Relaxed structures: Mg4Pd5Au

Films of Mg4Pd5Au with (110) faces were cut to different thicknesses. Each has the bulk's composition, and bare surfaces. The in-plane lattice was held at the bulk's, and all atoms relaxed.

Mg4Pd5Au (P4/mmm), relaxed in PBEsol:
{"group": "P4/mmm", "cell": {"a": 3.214, "c": 15.083}, "sites": [["Au", "1b", 0, 0, 0.5], ["Mg", "2g", 0, 0, 0.1006], ["Mg", "2g", 0, 0, 0.3032], ["Pd", "1c", 0.5, 0.5, 0], ["Pd", "2h", 0.5, 0.5, 0.1999], ["Pd", "2h", 0.5, 0.5, 0.3965]]}

Mg4Pd5Au (P4/mmm), relaxed in r2SCAN+rVV10:
{"group": "P4/mmm", "cell": {"a": 3.207, "c": 15.17}, "sites": [["Au", "1b", 0, 0, 0.5], ["Mg", "2g", 0, 0, 0.1002], ["Mg", "2g", 0, 0, 0.302], ["Pd", "1c", 0.5, 0.5, 0], ["Pd", "2h", 0.5, 0.5, 0.1993], ["Pd", "2h", 0.5, 0.5, 0.3948]]}

The (110) surface of Mg4Pd5Au (P4/mmm), 4.5 Å film, relaxed in r2SCAN:
20
Lattice="15.2255 0 0 0 4.5561 0 0 0 15.2725" pbc="T T F"
Au 7.613 2.278 6.178
Mg 4.746 2.278 6.282
Mg 10.479 2.278 6.282
Mg 1.573 2.278 6.389
Mg 13.653 2.278 6.389
Pd 0 0 6.746
Pd 6.095 0 6.739
Pd 9.131 0 6.739
Pd 3.148 0 6.764
Pd 12.077 0 6.764
Pd 0 2.278 8.526
Pd 3.148 2.278 8.508
Pd 6.095 2.278 8.534
Pd 9.131 2.278 8.534
Pd 12.077 2.278 8.508
Mg 1.573 0 8.884
Mg 13.653 0 8.884
Mg 4.746 0 8.99
Mg 10.479 0 8.99
Au 7.613 0 9.094

The (110) surface of Mg4Pd5Au (P4/mmm), 4.5 Å film, relaxed in PBEsol:
20
Lattice="15.0841 0 0 0 4.5444 0 0 0 15.2725" pbc="T T F"
Au 7.542 2.272 6.193
Mg 4.708 2.272 6.257
Mg 10.376 2.272 6.257
Mg 1.561 2.272 6.371
Mg 13.523 2.272 6.371
Pd 0 0 6.764
Pd 3.129 0 6.783
Pd 6.051 0 6.753
Pd 9.033 0 6.753
Pd 11.955 0 6.783
Pd 0 2.272 8.509
Pd 3.129 2.272 8.489
Pd 6.051 2.272 8.52
Pd 9.033 2.272 8.52
Pd 11.955 2.272 8.489
Mg 1.561 0 8.902
Mg 13.523 0 8.902
Mg 4.708 0 9.016
Mg 10.376 0 9.016
Au 7.542 0 9.079

The (110) surface of Mg4Pd5Au (P4/mmm), 4.5 Å film, relaxed in r2SCAN+rVV10:
20
Lattice="15.1703 0 0 0 4.5354 0 0 0 15.2725" pbc="T T F"
Au 7.585 2.268 6.177
Mg 4.73 2.268 6.265
Mg 10.441 2.268 6.265
Mg 1.569 2.268 6.376
Mg 13.601 2.268 6.376
Pd 6.074 0 6.749
Pd 9.097 0 6.749
Pd 0 0 6.756
Pd 3.139 0 6.773
Pd 12.031 0 6.773
Pd 0 2.268 8.517
Pd 3.139 2.268 8.5
Pd 6.074 2.268 8.524
Pd 9.097 2.268 8.524
Pd 12.031 2.268 8.5
Mg 1.569 0 8.896
Mg 13.601 0 8.896
Mg 4.73 0 9.008
Mg 10.441 0 9.008
Au 7.585 0 9.095

The (110) surface of Mg4Pd5Au (P4/mmm), 6.8 Å film, relaxed in r2SCAN:
30
Lattice="15.2255 0 0 0 4.5561 0 0 0 17.5449" pbc="T T F"
Mg 4.677 2.278 6.39
Au 7.613 2.278 6.441
Mg 10.548 2.278 6.39
Mg 1.553 2.278 6.474
Mg 13.672 2.278 6.474
Pd 6.038 0 6.576
Pd 9.188 0 6.576
Pd 0 0 6.676
Pd 3.079 0 6.652
Pd 12.147 0 6.652
Mg 1.552 0 8.772
Mg 4.644 0 8.772
Au 7.613 0 8.772
Mg 10.582 0 8.772
Mg 13.674 0 8.772
Pd 0 2.278 8.772
Pd 3.075 2.278 8.772
Pd 6.006 2.278 8.772
Pd 9.219 2.278 8.772
Pd 12.151 2.278 8.772
Pd 0 0 10.869
Pd 3.079 0 10.893
Pd 12.147 0 10.893
Pd 6.038 0 10.969
Pd 9.188 0 10.969
Mg 1.553 2.278 11.071
Au 7.613 2.278 11.104
Mg 13.672 2.278 11.071
Mg 4.677 2.278 11.155
Mg 10.548 2.278 11.155

The (110) surface of Mg4Pd5Au (P4/mmm), 6.8 Å film, relaxed in PBEsol:
30
Lattice="15.0841 0 0 0 4.5444 0 0 0 17.5449" pbc="T T F"
Mg 4.644 2.272 6.379
Mg 10.44 2.272 6.379
Mg 1.542 2.272 6.471
Au 7.542 2.272 6.471
Mg 13.542 2.272 6.471
Pd 6.005 0 6.577
Pd 9.079 0 6.577
Pd 0 0 6.681
Pd 3.059 0 6.656
Pd 12.025 0 6.656
Mg 1.542 0 8.772
Mg 4.613 0 8.772
Au 7.542 0 8.772
Mg 10.471 0 8.772
Mg 13.542 0 8.772
Pd 0 2.272 8.772
Pd 3.055 2.272 8.772
Pd 5.964 2.272 8.772
Pd 9.12 2.272 8.772
Pd 12.029 2.272 8.772
Pd 0 0 10.864
Pd 3.059 0 10.889
Pd 12.025 0 10.889
Pd 6.005 0 10.968
Pd 9.079 0 10.968
Mg 1.542 2.272 11.074
Au 7.542 2.272 11.074
Mg 13.542 2.272 11.074
Mg 4.644 2.272 11.166
Mg 10.44 2.272 11.166

The (110) surface of Mg4Pd5Au (P4/mmm), 6.8 Å film, relaxed in r2SCAN+rVV10:
30
Lattice="15.1703 0 0 0 4.5354 0 0 0 17.5449" pbc="T T F"
Mg 4.66 2.268 6.381
Mg 10.51 2.268 6.381
Mg 1.548 2.268 6.469
Au 7.585 2.268 6.458
Mg 13.622 2.268 6.469
Pd 6.018 0 6.585
Pd 9.152 0 6.585
Pd 0 0 6.684
Pd 3.069 0 6.66
Pd 12.102 0 6.66
Mg 1.546 0 8.772
Mg 4.626 0 8.772
Au 7.585 0 8.772
Mg 10.545 0 8.772
Mg 13.624 0 8.772
Pd 0 2.268 8.772
Pd 3.062 2.268 8.772
Pd 5.979 2.268 8.772
Pd 9.191 2.268 8.772
Pd 12.108 2.268 8.772
Pd 0 0 10.861
Pd 3.069 0 10.885
Pd 12.102 0 10.885
Pd 6.018 0 10.96
Pd 9.152 0 10.96
Mg 1.548 2.268 11.076
Au 7.585 2.268 11.086
Mg 13.622 2.268 11.076
Mg 4.66 2.268 11.164
Mg 10.51 2.268 11.164

The (110) surface of Mg4Pd5Au (P4/mmm), 9.1 Å film, relaxed in r2SCAN:
40
Lattice="15.2255 0 0 0 4.5561 0 0 0 19.8174" pbc="T T F"
Au 7.613 2.278 6.184
Mg 4.681 2.278 6.269
Mg 10.544 2.278 6.269
Mg 1.552 2.278 6.441
Mg 13.673 2.278 6.441
Pd 0 0 6.749
Pd 3.101 0 6.723
Pd 6.089 0 6.663
Pd 9.137 0 6.663
Pd 12.125 0 6.723
Pd 6.055 2.278 8.531
Pd 9.17 2.278 8.531
Pd 0 2.278 8.709
Pd 3.108 2.278 8.671
Pd 12.117 2.278 8.671
Mg 1.566 0 8.874
Mg 4.682 0 8.881
Mg 10.543 0 8.881
Mg 13.659 0 8.874
Au 7.613 0 8.977
Au 7.613 2.278 10.841
Mg 1.566 2.278 10.943
Mg 4.682 2.278 10.937
Mg 10.543 2.278 10.937
Mg 13.659 2.278 10.943
Pd 0 0 11.108
Pd 3.108 0 11.146
Pd 12.117 0 11.146
Pd 6.055 0 11.287
Pd 9.17 0 11.287
Pd 0 2.278 13.069
Pd 3.101 2.278 13.094
Pd 12.125 2.278 13.094
Pd 6.089 2.278 13.155
Pd 9.137 2.278 13.155
Mg 1.552 0 13.376
Mg 13.673 0 13.376
Mg 4.681 0 13.548
Mg 10.544 0 13.548
Au 7.613 0 13.633

The (110) surface of Mg4Pd5Au (P4/mmm), 9.1 Å film, relaxed in PBEsol:
40
Lattice="15.0841 0 0 0 4.5444 0 0 0 19.8174" pbc="T T F"
Mg 4.652 2.272 6.24
Au 7.542 2.272 6.179
Mg 10.432 2.272 6.24
Mg 1.542 2.272 6.433
Mg 13.542 2.272 6.433
Pd 3.088 0 6.741
Pd 6.062 0 6.686
Pd 9.022 0 6.686
Pd 11.996 0 6.741
Pd 0 0 6.766
Pd 6.023 2.272 8.499
Pd 9.062 2.272 8.499
Pd 0 2.272 8.7
Pd 3.096 2.272 8.65
Pd 11.988 2.272 8.65
Mg 1.561 0 8.888
Mg 4.658 0 8.903
Mg 10.426 0 8.903
Mg 13.523 0 8.888
Au 7.542 0 9.011
Au 7.542 2.272 10.806
Mg 1.561 2.272 10.929
Mg 4.658 2.272 10.914
Mg 10.426 2.272 10.914
Mg 13.523 2.272 10.929
Pd 0 0 11.118
Pd 3.096 0 11.167
Pd 11.988 0 11.167
Pd 6.023 0 11.318
Pd 9.062 0 11.318
Pd 0 2.272 13.051
Pd 3.088 2.272 13.076
Pd 6.062 2.272 13.131
Pd 9.022 2.272 13.131
Pd 11.996 2.272 13.076
Mg 1.542 0 13.385
Mg 13.542 0 13.385
Mg 4.652 0 13.577
Au 7.542 0 13.639
Mg 10.432 0 13.577

The (110) surface of Mg4Pd5Au (P4/mmm), 9.1 Å film, relaxed in r2SCAN+rVV10:
40
Lattice="15.1703 0 0 0 4.5354 0 0 0 19.8174" pbc="T T F"
Au 7.585 2.268 6.195
Mg 4.667 2.268 6.258
Mg 10.503 2.268 6.258
Mg 1.548 2.268 6.434
Mg 13.623 2.268 6.434
Pd 3.093 0 6.738
Pd 6.071 0 6.68
Pd 9.099 0 6.68
Pd 12.077 0 6.738
Pd 0 0 6.762
Pd 6.032 2.268 8.529
Pd 9.138 2.268 8.529
Pd 0 2.268 8.71
Pd 3.097 2.268 8.671
Pd 12.073 2.268 8.671
Mg 1.561 0 8.881
Mg 4.666 0 8.891
Mg 10.505 0 8.891
Mg 13.609 0 8.881
Au 7.585 0 8.989
Au 7.585 2.268 10.828
Mg 1.561 2.268 10.936
Mg 4.666 2.268 10.927
Mg 10.505 2.268 10.927
Mg 13.609 2.268 10.936
Pd 0 0 11.108
Pd 3.097 0 11.147
Pd 12.073 0 11.147
Pd 6.032 0 11.288
Pd 9.138 0 11.288
Pd 0 2.268 13.056
Pd 3.093 2.268 13.08
Pd 6.071 2.268 13.137
Pd 9.099 2.268 13.137
Pd 12.077 2.268 13.08
Mg 1.548 0 13.383
Mg 13.623 0 13.383
Mg 4.667 0 13.56
Au 7.585 0 13.623
Mg 10.503 0 13.56
